Relaxed structures from a DFT study of interstitial Ta in Sb2Te3 (R-3m)

They can include metastable forms and reference structures, such as a clean host or a free molecule. Learned potentials proposed many of the starting structures, and made any amorphous part.

A periodic cell (Sb20TaTe30, net moment 1 μB), relaxed in r2SCAN+rVV10:
51
Lattice="10.7161 -3.7122 0 -4.2864 2.4748 -10.3073 0 14.8487 0" pbc="T T T"
Te 0.023 2.554 -10.277
Te 4.307 9.795 -10.275
Te -0.028 9.898 -10.278
Te 2.15 13.627 -10.259
Sb 6.448 0.988 -8.5
Sb 6.449 8.436 -8.494
Sb 2.014 8.688 -8.366
Sb 0.035 12.405 -8.388
Sb 2.211 1.311 -8.308
Sb 0.036 5 -8.28
Sb 4.52 5.06 -8.287
Sb 4.321 12.24 -8.317
Sb -2.102 15.987 -8.324
Sb -2.372 8.818 -8.209
Te 4.306 -0.022 -6.666
Te -2.169 3.675 -6.67
Te 6.45 10.97 -6.746
Te 2.098 11.176 -6.66
Te 2.188 3.859 -6.617
Te -0.099 7.524 -6.594
Te 0.039 14.85 -6.645
Te 6.343 3.628 -6.498
Ta 6.275 6.455 -6.415
Te 4.071 7.945 -6.129
Te -1.956 11.296 -6.129
Te 0.016 2.33 -3.79
Te 8.578 2.411 -3.786
Te 2.153 6.129 -3.846
Te 0.072 9.801 -3.775
Te 6.429 -1.233 -3.669
Te 4.283 2.429 -3.682
Te 6.378 6.147 -3.685
Te 8.594 9.886 -3.68
Te 2.172 13.581 -3.67
Te 4.376 10.021 -3.581
Sb 0.046 4.869 -2.151
Sb 2.201 8.593 -2.061
Sb -0.008 12.299 -2.108
Sb 8.543 -2.388 -1.957
Sb 6.428 1.224 -1.997
Sb 2.119 1.258 -1.96
Sb 8.649 4.818 -2.04
Sb 4.2 4.842 -1.936
Sb 6.433 8.699 -1.906
Sb 4.25 12.44 -1.84
Te 0.001 7.321 -0.276
Te 8.624 -0.062 -0.099
Te 2.104 3.735 -0.059
Te 6.409 3.758 -0.055
Te 2.166 11.102 -0.044
Te 0.001 14.785 -0.014

A periodic cell (Sb20TaTe30, charge +2, net moment 1 μB), relaxed in r2SCAN+rVV10:
51
Lattice="10.7161 -3.7122 0 -4.2864 2.4748 -10.3073 0 14.8487 0" pbc="T T T"
Ta -2.105 11.071 -8.775
Sb 6.428 1.175 -8.354
Sb 2.177 1.255 -8.373
Sb 0.045 4.849 -8.402
Sb 4.319 4.956 -8.408
Sb 4.299 12.414 -8.354
Sb -2.133 16.068 -8.364
Sb 2.091 8.664 -8.305
Sb 6.169 8.818 -8.297
Sb -2.129 8.286 -8.219
Sb 0.254 12.578 -8.227
Te -2.134 3.697 -6.687
Te 2.163 3.705 -6.69
Te 4.279 0.013 -6.644
Te 6.378 3.695 -6.595
Te 0.041 7.371 -6.572
Te 4.238 7.418 -6.615
Te 2.183 11.145 -6.579
Te 6.405 11.201 -6.608
Te 0.003 14.99 -6.56
Te -2.162 11.239 -6.221
Te 4.311 9.88 -3.867
Te 0.002 2.43 -3.769
Te 2.17 6.116 -3.833
Te -0.001 9.847 -3.807
Te 6.453 -1.246 -3.7
Te 4.308 2.401 -3.72
Te 8.595 2.434 -3.694
Te 6.429 6.091 -3.737
Te 8.567 9.913 -3.668
Te 2.147 13.581 -3.735
Sb 2.169 8.627 -2.327
Sb 4.27 4.925 -2.053
Sb 4.285 12.348 -2.1
Sb 8.543 -2.459 -1.974
Sb 2.11 1.243 -2.039
Sb 6.426 1.247 -1.984
Sb 0.016 4.895 -2.047
Sb 8.575 4.932 -2.036
Sb 6.435 8.65 -2.047
Sb -0.011 12.336 -2.022
Te 2.156 3.631 -0.072
Te 8.502 7.452 -0.084
Te 6.458 11.123 -0.095
Te 4.286 -0.044 -0.043
Te 8.616 0.032 -0.04
Te 6.435 3.734 -0.043
Te 0.058 7.43 -0.044
Te 4.257 7.401 -0.047
Te 2.149 11.051 -0.038
Te 0.013 14.818 -0.034

A periodic cell (Sb20TaTe30, charge +3), relaxed in HSE06:
51
Lattice="10.7161 -3.7122 0 -4.2864 2.4748 -10.3073 0 14.8487 0" pbc="T T T"
Te 0.005 2.524 -10.297
Te 4.291 2.519 -10.262
Te -2.155 6.193 -10.26
Te 2.165 6.23 -10.306
Te 4.333 9.878 -10.277
Te 0.017 9.891 -10.207
Te 2.132 13.619 -10.226
Sb 4.215 12.491 -8.482
Sb -2.033 16.174 -8.507
Sb 4.299 4.748 -8.36
Sb -2.189 8.468 -8.424
Sb 6.426 1.155 -8.328
Sb 2.131 1.284 -8.309
Sb 0.016 5 -8.303
Sb 6.438 8.504 -8.271
Sb 2.029 8.757 -8.325
Sb 0.057 12.484 -8.179
Te 4.237 0.032 -6.689
Te 6.413 3.611 -6.686
Te -2.091 3.704 -6.707
Te 2.163 3.743 -6.628
Te -0.061 7.459 -6.637
Te 2.112 11.187 -6.646
Te -0.001 14.933 -6.621
Te 4.383 7.518 -6.472
Te -2.244 11.203 -6.466
Te 6.391 11.757 -6.427
Ta 6.416 9.311 -5.577
Te -0.006 2.304 -3.833
Te 8.568 2.516 -3.678
Te 2.16 6.116 -3.708
Te 8.465 9.81 -3.73
Te 4.468 9.862 -3.656
Te 2.222 13.532 -3.687
Te 6.449 -1.094 -3.615
Te 4.294 2.522 -3.635
Te 6.436 6.188 -3.605
Te 0.015 9.844 -3.642
Sb 8.531 -2.466 -2.183
Sb 2.096 1.175 -2.184
Sb -0.042 4.981 -2.039
Sb 8.528 4.984 -1.977
Sb 1.981 8.496 -2.024
Sb 4.319 12.449 -1.999
Sb 6.448 1.413 -1.948
Sb 4.27 4.973 -1.884
Sb 6.457 8.59 -1.81
Sb 0.155 12.207 -1.753
Te 0.041 7.253 -0.199
Te 2.184 11.127 -0.07
Te -0.006 14.835 -0.014

A periodic cell (Sb20TaTe30, charge +2, net moment 1 μB), relaxed in HSE06:
51
Lattice="10.7161 -3.7122 0 -4.2864 2.4748 -10.3073 0 14.8487 0" pbc="T T T"
Te 2.174 6.253 -10.277
Te 2.133 13.626 -10.26
Te 0.005 9.907 -10.241
Te 4.361 9.883 -10.192
Sb 6.421 1.169 -8.375
Sb 0.023 5.011 -8.382
Sb -2.176 8.572 -8.366
Sb -2.105 16.149 -8.403
Sb 2.153 1.262 -8.321
Sb 4.299 4.832 -8.346
Sb 6.448 8.525 -8.325
Sb 2.107 8.75 -8.317
Sb 4.281 12.39 -8.344
Sb 0.094 12.494 -8.308
Te 4.256 0.055 -6.681
Te -2.135 3.727 -6.723
Te 6.415 3.667 -6.697
Te 2.15 3.761 -6.681
Te -0.052 7.453 -6.675
Te 2.114 11.211 -6.634
Te -0.028 14.927 -6.638
Te 4.248 7.432 -6.497
Te -2.099 11.098 -6.491
Te 6.369 11.533 -6.377
Ta 6.445 8.93 -5.577
Te -0.028 2.343 -3.778
Te 8.545 2.533 -3.655
Te 2.15 6.152 -3.677
Te 6.45 6.305 -3.682
Te 8.433 9.826 -3.727
Te 2.187 13.549 -3.659
Te 6.418 -1.078 -3.622
Te 4.269 2.517 -3.627
Te 4.478 9.802 -3.625
Te 0.08 9.857 -3.65
Sb 8.53 -2.387 -2.106
Sb 2.076 1.223 -2.056
Sb -0.039 4.985 -2.031
Sb 8.603 5.005 -2.021
Sb 4.324 12.436 -1.959
Sb 6.409 1.371 -1.925
Sb 4.245 4.983 -1.94
Sb 2.092 8.549 -1.933
Sb 0.144 12.28 -1.905
Sb 6.477 8.641 -1.79
Te 0.012 7.301 -0.189
Te 4.246 0.009 -0.021
Te 8.559 0.021 -0.008
Te 2.135 3.739 -0.033
Te 2.121 11.143 -0.049
Te 10.684 11.139 -0.031

A periodic cell (Sb20TaTe30, charge +1), relaxed in HSE06:
51
Lattice="10.7161 -3.7122 0 -4.2864 2.4748 -10.3073 0 14.8487 0" pbc="T T T"
Te 2.251 6.235 -10.296
Ta 4.403 7.375 -8.698
Sb 6.502 1.123 -8.418
Sb 0.075 5.002 -8.382
Sb 1.953 8.795 -8.445
Sb 4.28 12.322 -8.393
Sb -2.081 16.121 -8.403
Sb 2.163 1.17 -8.344
Sb -2.164 8.66 -8.281
Sb 0.038 12.396 -8.335
Sb 4.335 4.595 -8.225
Sb 6.753 8.849 -8.167
Te 4.312 -0.04 -6.726
Te -2.11 3.713 -6.716
Te 2.12 11.188 -6.658
Te -0.003 14.858 -6.689
Te 6.505 3.622 -6.598
Te 2.131 3.709 -6.613
Te -0.004 7.432 -6.641
Te 6.445 11.262 -6.634
Te -2.036 11.149 -6.503
Te 4.348 7.539 -6.156
Te -0.059 9.921 -3.957
Te 8.614 2.419 -3.794
Te 6.426 6.142 -3.789
Te 6.422 -1.234 -3.677
Te 0.025 2.429 -3.659
Te 2.166 6.102 -3.698
Te 8.55 9.886 -3.723
Te 2.162 13.624 -3.657
Te 4.316 2.453 -3.648
Te 4.279 9.919 -3.599
Sb 8.637 4.948 -2.322
Sb -0.032 12.336 -2.154
Sb 8.56 -2.445 -2
Sb 2.144 1.247 -1.958
Sb 6.448 1.209 -2.015
Sb -0.01 4.962 -2.015
Sb 4.296 4.973 -2.027
Sb 2.148 8.649 -1.997
Sb 6.415 8.632 -2.005
Sb 4.242 12.396 -1.949
Te 4.114 7.531 -0.186
Te 8.598 -0.1 -0.081
Te 2.117 11.146 -0.064
Te 0.004 14.798 -0.062
Te 4.328 0.04 -0.033
Te 10.689 3.705 -0.039
Te 2.167 3.753 -0.008
Te 8.587 7.324 -0.019
Te 6.428 11.11 -0.024

A periodic cell (Sb20TaTe30, net moment 1 μB), relaxed in HSE06:
51
Lattice="10.7161 -3.7122 0 -4.2864 2.4748 -10.3073 0 14.8487 0" pbc="T T T"
Te 2.195 6.223 -10.292
Te 2.1 13.616 -10.272
Te 0.032 9.885 -10.241
Sb 6.433 1.17 -8.363
Sb 0.051 4.931 -8.414
Sb 4.327 4.887 -8.362
Sb 2.098 8.684 -8.36
Sb 4.214 12.364 -8.351
Sb -2.125 16.105 -8.371
Sb 2.126 1.203 -8.339
Sb -2.115 8.66 -8.256
Sb -0.012 12.367 -8.282
Sb 6.283 8.722 -8.203
Te 4.255 0.038 -6.677
Te -2.12 3.731 -6.712
Te 2.145 3.742 -6.704
Te 6.432 3.697 -6.679
Te -0.011 7.404 -6.693
Te 2.118 11.168 -6.644
Te -0.047 14.879 -6.645
Te 4.206 7.323 -6.494
Te 6.375 11.331 -6.483
Te -1.879 10.995 -6.316
Ta 6.52 8.649 -5.522
Te 4.327 9.837 -3.804
Te 8.445 9.804 -3.782
Te 6.427 -1.148 -3.666
Te 4.25 2.486 -3.658
Te 6.468 6.325 -3.695
Te 2.147 13.557 -3.659
Te -0.032 2.456 -3.648
Te 8.578 2.489 -3.645
Te 2.143 6.179 -3.637
Te 0.138 9.83 -3.608
Sb 8.496 -2.385 -2.019
Sb 6.377 1.303 -1.964
Sb -0.034 4.99 -1.956
Sb 4.216 4.957 -1.995
Sb 8.686 4.955 -1.984
Sb 0.135 12.286 -1.955
Sb 4.301 12.332 -2.033
Sb 2.071 1.254 -1.947
Sb 2.226 8.607 -1.893
Sb 6.524 8.635 -1.828
Te 2.156 3.732 -0.06
Te 0.02 7.473 -0.057
Te 4.26 -0.047 -0.039
Te 8.557 -0.028 -0.044
Te 8.515 7.463 -0.003
Te 2.106 11.142 -0.047
Te 10.682 11.128 -0.024

A periodic cell (Sb20TaTe30, charge -1), relaxed in HSE06:
51
Lattice="10.7161 -3.7122 0 -4.2864 2.4748 -10.3073 0 14.8487 0" pbc="T T T"
Te 4.237 2.541 -10.281
Te -2.131 6.212 -10.286
Te -4.262 9.991 -10.276
Te 2.019 13.59 -10.229
Sb 4.02 12.435 -8.596
Sb 6.425 1.103 -8.388
Sb 0.021 4.828 -8.356
Sb -2.17 8.453 -8.417
Sb 4.346 5.111 -8.342
Sb 2.189 8.62 -8.284
Sb -2.232 15.81 -8.299
Sb 2.167 1.269 -8.247
Sb 6.907 9.06 -8.158
Sb -0.268 12.216 -8.155
Te -2.159 3.613 -6.768
Te 4.295 0.026 -6.695
Te 2.159 3.737 -6.679
Te 6.434 3.718 -6.695
Te -0.022 7.368 -6.707
Te 2.063 11.207 -6.687
Te 4.224 7.489 -6.635
Te 6.394 11.412 -6.436
Ta -1.798 13.792 -6.353
Te -2.119 10.985 -6.245
Te 0.433 15.167 -5.986
Te 4.254 2.37 -3.759
Te 0.01 9.827 -3.776
Te 4.253 9.853 -3.806
Te 6.408 -1.195 -3.689
Te 2.096 6.113 -3.692
Te 6.429 6.143 -3.69
Te 2.215 13.572 -3.729
Te 8.576 2.477 -3.603
Te 8.561 9.931 -3.629
Te -0.001 2.623 -3.503
Sb 4.33 12.355 -2.189
Sb 2.164 1.22 -2.072
Sb 2.168 8.616 -2.117
Sb 0.058 12.219 -2.056
Sb 8.527 4.884 -1.989
Sb 4.242 4.978 -2.015
Sb 6.304 1.183 -1.919
Sb 6.338 8.516 -1.878
Sb 8.658 -2.394 -1.829
Sb -0.066 5.091 -1.814
Te 4.262 7.316 -0.22
Te 2.114 11.098 -0.24
Te 8.524 7.478 -0.082
Te 10.63 11.148 -0.097
Te 4.267 -0.044 -0.026
Te 6.435 3.731 -0.017

A periodic cell (Sb20TaTe30, charge +3, net moment 2 μB), relaxed in HSE06:
51
Lattice="10.7161 -3.7122 0 -4.2864 2.4748 -10.3073 0 14.8487 0" pbc="T T T"
Te 2.178 6.217 -10.278
Te 2.125 13.607 -10.272
Te 0.003 9.883 -10.223
Te 4.32 9.881 -10.191
Sb 6.448 8.681 -8.575
Sb 6.423 1.132 -8.36
Sb 0.036 4.988 -8.381
Sb -2.081 16.122 -8.365
Sb 2.162 1.224 -8.302
Sb 4.311 4.841 -8.279
Sb -2.163 8.579 -8.31
Sb 2.096 8.718 -8.317
Sb 0.075 12.445 -8.324
Sb 4.243 12.373 -8.326
Te 4.26 0.033 -6.652
Te 6.429 3.639 -6.676
Te -2.141 3.706 -6.697
Te 2.147 3.708 -6.679
Te -0.033 7.408 -6.665
Te 2.116 11.18 -6.623
Te -0.033 14.897 -6.64
Te 4.179 7.359 -6.467
Te -1.993 11.022 -6.467
Te 6.397 11.307 -6.508
Ta 6.47 8.661 -5.668
Te 6.448 6.293 -3.694
Te 0.111 9.835 -3.659
Te 4.483 9.773 -3.662
Te 8.408 9.794 -3.73
Te 2.159 13.573 -3.678
Te 6.426 -1.132 -3.637
Te -0.04 2.485 -3.637
Te 4.263 2.499 -3.612
Te 8.568 2.502 -3.643
Te 2.135 6.142 -3.624
Sb 8.516 -2.38 -1.975
Sb 2.092 1.237 -1.959
Sb -0.037 4.966 -2.006
Sb 8.625 4.981 -2.04
Sb 0.077 12.317 -2.018
Sb 4.323 12.48 -2.026
Sb 6.399 1.348 -1.927
Sb 4.231 4.932 -1.915
Sb 2.138 8.562 -1.936
Sb 6.425 8.657 -1.835
Te 4.26 -0.025 -0.041
Te 8.553 -0.012 -0.009
Te 2.15 3.713 -0.03
Te 0.005 7.438 -0.031
Te 10.679 11.122 -0.036
Te 2.128 11.151 -0.025

A periodic cell (Sb20TaTe30, charge +1, net moment 2 μB), relaxed in HSE06:
51
Lattice="10.7161 -3.7122 0 -4.2864 2.4748 -10.3073 0 14.8487 0" pbc="T T T"
Te 2.176 6.236 -10.295
Te 0.019 9.892 -10.254
Te 2.137 13.619 -10.257
Te 4.368 9.869 -10.165
Sb 6.407 1.172 -8.366
Sb 4.288 4.889 -8.352
Sb 0.014 4.959 -8.403
Sb 2.137 8.688 -8.364
Sb 2.125 1.223 -8.334
Sb -2.147 8.595 -8.302
Sb 6.457 8.562 -8.306
Sb 0.057 12.417 -8.273
Sb 4.259 12.368 -8.324
Sb -2.167 16.1 -8.336
Te 4.248 0.054 -6.669
Te -2.143 3.733 -6.713
Te 6.409 3.691 -6.686
Te 2.129 3.755 -6.703
Te -0.037 7.407 -6.691
Te 2.128 11.164 -6.631
Te -0.037 14.893 -6.622
Te 4.166 7.354 -6.5
Te -1.974 11.046 -6.45
Te 6.366 11.424 -6.402
Ta 6.459 8.752 -5.569
Te 6.452 -1.111 -3.668
Te -0.032 2.358 -3.732
Te 6.447 6.331 -3.704
Te 8.471 9.804 -3.739
Te 2.182 13.542 -3.653
Te 4.253 2.498 -3.645
Te 8.546 2.51 -3.644
Te 2.126 6.17 -3.65
Te 0.109 9.843 -3.632
Te 4.493 9.786 -3.642
Sb 8.517 -2.4 -2.05
Sb 2.068 1.236 -2.008
Sb -0.06 4.964 -1.995
Sb 4.206 4.971 -1.97
Sb 8.631 4.96 -2.016
Sb 4.325 12.418 -1.98
Sb 6.37 1.302 -1.939
Sb 2.143 8.575 -1.916
Sb 0.132 12.285 -1.933
Sb 6.499 8.643 -1.805
Te 0.01 7.344 -0.151
Te 2.134 3.732 -0.059
Te 4.253 -0.031 -0.04
Te 8.558 -0.005 -0.034
Te 2.138 11.145 -0.035
Te 10.685 11.125 -0.02

A periodic cell (Sb20TaTe30, charge +2, net moment 3 μB), relaxed in HSE06:
51
Lattice="10.7161 -3.7122 0 -4.2864 2.4748 -10.3073 0 14.8487 0" pbc="T T T"
Te 2.182 6.245 -10.299
Te 0.018 9.909 -10.254
Te -2.155 13.638 -10.3
Te 2.138 13.644 -10.252
Te 4.34 9.897 -10.184
Sb 6.458 8.708 -8.514
Sb 6.406 1.181 -8.354
Sb 0.023 4.989 -8.381
Sb 2.113 8.711 -8.369
Sb 2.14 1.237 -8.32
Sb 4.286 4.927 -8.291
Sb -2.151 8.617 -8.295
Sb 0.06 12.433 -8.307
Sb 4.236 12.405 -8.344
Sb -2.133 16.116 -8.328
Te 4.251 0.066 -6.654
Te 6.421 3.7 -6.67
Te -2.14 3.753 -6.692
Te 2.133 3.762 -6.679
Te -0.024 7.413 -6.689
Te 2.137 11.177 -6.636
Te -0.026 14.91 -6.635
Te 4.144 7.358 -6.523
Te -1.95 11.037 -6.511
Te 6.397 11.332 -6.528
Ta 6.476 8.654 -5.595
Te 6.449 -1.118 -3.657
Te -0.041 2.48 -3.662
Te 8.558 2.51 -3.652
Te 6.449 6.337 -3.696
Te 4.491 9.788 -3.668
Te 8.488 9.822 -3.744
Te 2.167 13.587 -3.673
Te 4.252 2.515 -3.642
Te 2.114 6.179 -3.622
Te 0.117 9.851 -3.64
Sb 2.087 1.262 -1.958
Sb -0.062 4.957 -2.005
Sb 8.633 4.972 -2.028
Sb 0.085 12.33 -2
Sb 4.333 12.515 -2.029
Sb 8.521 -2.352 -1.948
Sb 6.37 1.345 -1.944
Sb 4.185 4.954 -1.933
Sb 2.127 8.576 -1.91
Sb 6.454 8.68 -1.865
Te 4.265 -0.02 -0.065
Te 2.142 3.729 -0.058
Te 0.004 7.465 -0.059
Te 8.56 0.008 -0.039
Te 10.688 11.144 -0.032

A periodic cell (Sb20TaTe30, charge +3), relaxed in DD-RSH-CAM:
51
Lattice="10.7161 -3.7122 0 -4.2864 2.4748 -10.3073 0 14.8487 0" pbc="T T T"
Te 4.278 2.501 -10.306
Te 2.173 6.234 -10.295
Te 0.013 9.902 -10.211
Te 4.358 9.869 -10.225
Te 2.139 13.633 -10.243
Sb 6.409 1.168 -8.358
Sb -2.199 8.531 -8.394
Sb 6.491 8.554 -8.371
Sb 4.204 12.448 -8.414
Sb -2.075 16.165 -8.416
Sb 2.135 1.297 -8.302
Sb 4.299 4.853 -8.33
Sb 0.014 5.011 -8.341
Sb 2.09 8.746 -8.31
Sb 0.054 12.501 -8.242
Te 4.241 0.044 -6.66
Te 6.408 3.64 -6.678
Te -2.132 3.723 -6.683
Te 2.155 3.77 -6.637
Te -0.05 7.454 -6.643
Te 2.111 11.199 -6.62
Te -0.032 14.949 -6.585
Te -2.155 11.127 -6.506
Te 4.294 7.438 -6.439
Te 6.362 11.586 -6.402
Ta 6.433 9.056 -5.593
Te -0.015 2.337 -3.815
Te 8.566 2.515 -3.692
Te 2.15 6.142 -3.698
Te 6.445 6.265 -3.652
Te 8.474 9.794 -3.729
Te 0.059 9.851 -3.682
Te 2.196 13.534 -3.713
Te 6.444 -1.111 -3.638
Te 4.288 2.526 -3.648
Te 4.497 9.814 -3.641
Sb 8.544 -2.413 -2.076
Sb 2.09 1.198 -2.124
Sb -0.039 4.95 -2.039
Sb 8.578 4.983 -2.024
Sb 2.055 8.546 -1.982
Sb 4.316 12.446 -2.004
Sb 6.432 1.378 -1.94
Sb 4.247 4.983 -1.918
Sb 0.111 12.263 -1.889
Sb 6.475 8.615 -1.779
Te 0.027 7.288 -0.172
Te 4.278 0.024 -0.012
Te 2.126 3.728 -0.003
Te 2.15 11.149 -0.024
Te 10.7 11.132 -0.033

A periodic cell (Sb20TaTe30, charge +2, net moment 1 μB), relaxed in DD-RSH-CAM:
51
Lattice="10.7161 -3.7122 0 -4.2864 2.4748 -10.3073 0 14.8487 0" pbc="T T T"
Te 2.175 6.252 -10.28
Te 2.134 13.631 -10.263
Te 0.003 9.91 -10.238
Te 4.361 9.879 -10.196
Sb 6.419 1.178 -8.367
Sb 0.02 5.01 -8.37
Sb -2.176 8.581 -8.358
Sb -2.112 16.143 -8.393
Sb 2.145 1.27 -8.312
Sb 4.296 4.848 -8.334
Sb 6.46 8.535 -8.34
Sb 2.108 8.744 -8.302
Sb 4.269 12.397 -8.344
Sb 0.08 12.492 -8.295
Te 4.248 0.058 -6.658
Te -2.14 3.727 -6.697
Te 6.414 3.675 -6.669
Te 2.143 3.766 -6.649
Te -0.052 7.459 -6.647
Te 2.119 11.206 -6.607
Te -0.038 14.931 -6.604
Te 4.239 7.424 -6.473
Te -2.082 11.089 -6.472
Te 6.366 11.521 -6.375
Ta 6.447 8.917 -5.574
Te -0.024 2.35 -3.806
Te 4.276 2.518 -3.653
Te 8.553 2.522 -3.685
Te 2.153 6.147 -3.706
Te 6.454 6.293 -3.705
Te 8.448 9.832 -3.744
Te 0.082 9.857 -3.676
Te 2.183 13.546 -3.689
Te 6.42 -1.083 -3.649
Te 4.471 9.81 -3.636
Sb 8.529 -2.385 -2.096
Sb 2.085 1.227 -2.064
Sb -0.037 4.965 -2.046
Sb 4.248 4.985 -1.95
Sb 8.61 4.997 -2.026
Sb 4.318 12.431 -1.966
Sb 6.413 1.366 -1.933
Sb 2.102 8.551 -1.94
Sb 0.126 12.288 -1.925
Sb 6.479 8.637 -1.792
Te 0.009 7.305 -0.176
Te 4.25 0.019 -0.023
Te 8.559 0.023 -0.007
Te 2.131 3.733 -0.035
Te 2.131 11.141 -0.047
Te 10.685 11.14 -0.035

A periodic cell (Sb20TaTe30, charge +1), relaxed in DD-RSH-CAM:
51
Lattice="10.7161 -3.7122 0 -4.2864 2.4748 -10.3073 0 14.8487 0" pbc="T T T"
Te 2.246 6.233 -10.297
Ta 4.4 7.375 -8.707
Sb 6.5 1.128 -8.409
Sb 0.073 4.999 -8.373
Sb 1.948 8.803 -8.427
Sb 4.281 12.324 -8.384
Sb -2.086 16.116 -8.395
Sb 2.161 1.178 -8.335
Sb -2.163 8.663 -8.27
Sb 0.032 12.394 -8.328
Sb 4.34 4.597 -8.212
Sb 6.749 8.851 -8.153
Te 4.311 -0.036 -6.697
Te -2.11 3.716 -6.685
Te -0.002 14.859 -6.658
Te 6.512 3.62 -6.557
Te 2.126 3.716 -6.572
Te -0.005 7.428 -6.606
Te 2.12 11.199 -6.615
Te 6.442 11.282 -6.59
Te -2.031 11.147 -6.462
Te 4.334 7.548 -6.157
Te -0.039 9.908 -3.985
Te 8.613 2.419 -3.829
Te 6.428 6.136 -3.83
Te 8.549 9.879 -3.76
Te 6.42 -1.24 -3.72
Te 0.03 2.424 -3.694
Te 4.317 2.45 -3.681
Te 2.158 6.097 -3.734
Te 2.165 13.626 -3.691
Te 4.275 9.92 -3.631
Sb 8.639 4.943 -2.326
Sb -0.029 12.336 -2.157
Sb 8.56 -2.45 -2.014
Sb 2.146 1.245 -1.963
Sb 6.452 1.207 -2.024
Sb -0.014 4.96 -2.023
Sb 4.298 4.97 -2.035
Sb 6.414 8.628 -2.013
Sb 2.142 8.651 -2.01
Sb 4.243 12.399 -1.957
Te 4.126 7.522 -0.18
Te 8.597 -0.1 -0.079
Te 2.118 11.147 -0.067
Te 0.003 14.796 -0.064
Te 4.33 0.042 -0.033
Te 10.694 3.699 -0.043
Te 2.167 3.755 -0.009
Te 8.586 7.33 -0.021
Te 6.427 11.113 -0.023

A periodic cell (Sb20TaTe30, net moment 1 μB), relaxed in DD-RSH-CAM:
51
Lattice="10.7161 -3.7122 0 -4.2864 2.4748 -10.3073 0 14.8487 0" pbc="T T T"
Te 2.194 6.223 -10.297
Te 4.243 9.927 -10.299
Te 2.103 13.618 -10.269
Te 0.039 9.885 -10.243
Sb 6.435 1.173 -8.35
Sb 0.046 4.932 -8.402
Sb 4.326 4.894 -8.361
Sb -2.125 16.107 -8.365
Sb 2.125 1.218 -8.32
Sb -2.12 8.654 -8.27
Sb 2.114 8.679 -8.338
Sb -0.014 12.379 -8.282
Sb 4.22 12.368 -8.346
Sb 6.306 8.717 -8.21
Te -2.12 3.734 -6.673
Te 2.145 3.757 -6.661
Te -0.006 7.408 -6.665
Te 4.249 0.038 -6.64
Te 6.428 3.702 -6.649
Te 2.122 11.167 -6.611
Te -0.05 14.883 -6.606
Te 6.378 11.33 -6.46
Te 4.2 7.312 -6.447
Te -1.899 10.998 -6.31
Ta 6.507 8.656 -5.507
Te 4.328 9.836 -3.816
Te 8.458 9.816 -3.812
Te 6.432 -1.154 -3.701
Te -0.029 2.443 -3.691
Te 4.247 2.481 -3.694
Te 8.581 2.477 -3.684
Te 2.152 6.176 -3.682
Te 6.469 6.315 -3.724
Te 2.144 13.557 -3.692
Te 0.13 9.835 -3.63
Sb 8.499 -2.401 -2.024
Sb 2.075 1.25 -1.962
Sb 6.381 1.303 -1.975
Sb -0.03 4.978 -1.977
Sb 4.228 4.962 -2.005
Sb 8.671 4.955 -1.993
Sb 0.105 12.301 -1.964
Sb 4.295 12.336 -2.034
Sb 2.222 8.603 -1.901
Sb 6.518 8.635 -1.832
Te 2.152 3.73 -0.058
Te 0.02 7.469 -0.058
Te 4.263 -0.045 -0.038
Te 8.559 -0.026 -0.04
Te 2.106 11.14 -0.042
Te 10.679 11.127 -0.021

A periodic cell (Sb20TaTe30, charge -1), relaxed in DD-RSH-CAM:
51
Lattice="10.7161 -3.7122 0 -4.2864 2.4748 -10.3073 0 14.8487 0" pbc="T T T"
Te 4.243 2.536 -10.268
Te -2.133 6.205 -10.289
Te -4.247 9.999 -10.273
Te 2.034 13.601 -10.232
Sb 4.069 12.43 -8.544
Sb 6.443 1.12 -8.36
Sb -2.153 8.517 -8.404
Sb 0.018 4.839 -8.34
Sb 4.348 5.089 -8.335
Sb 2.203 8.653 -8.296
Sb -2.219 15.783 -8.338
Sb 2.156 1.269 -8.242
Sb 6.792 9.019 -8.184
Sb -0.243 12.304 -8.237
Te -2.158 3.569 -6.749
Te 6.425 3.719 -6.668
Te -0.012 7.383 -6.678
Te 2.064 11.22 -6.665
Te 4.293 0.018 -6.639
Te 2.167 3.739 -6.63
Te 4.282 7.523 -6.607
Te 6.383 11.441 -6.411
Ta -1.854 13.758 -6.377
Te -2.113 10.976 -6.263
Te 0.388 15.129 -5.971
Te 4.272 2.385 -3.766
Te -0.004 9.83 -3.803
Te 4.266 9.843 -3.848
Te 2.206 13.578 -3.756
Te 6.426 -1.201 -3.692
Te 2.106 6.075 -3.738
Te 6.432 6.149 -3.71
Te 8.549 9.897 -3.659
Te 8.567 2.486 -3.617
Te -0.006 2.606 -3.535
Sb 4.311 12.338 -2.159
Sb 2.173 8.601 -2.126
Sb 0.058 12.248 -2.066
Sb 2.152 1.218 -2.038
Sb 4.25 4.949 -2.021
Sb 8.535 4.922 -1.995
Sb 6.337 1.201 -1.915
Sb 6.322 8.545 -1.906
Sb 8.62 -2.408 -1.84
Sb -0.063 5.067 -1.834
Te 4.249 7.34 -0.176
Te 2.124 11.066 -0.249
Te 8.526 7.49 -0.077
Te 10.646 11.129 -0.089
Te 4.261 -0.065 -0.009
Te 6.434 3.731 -0.011
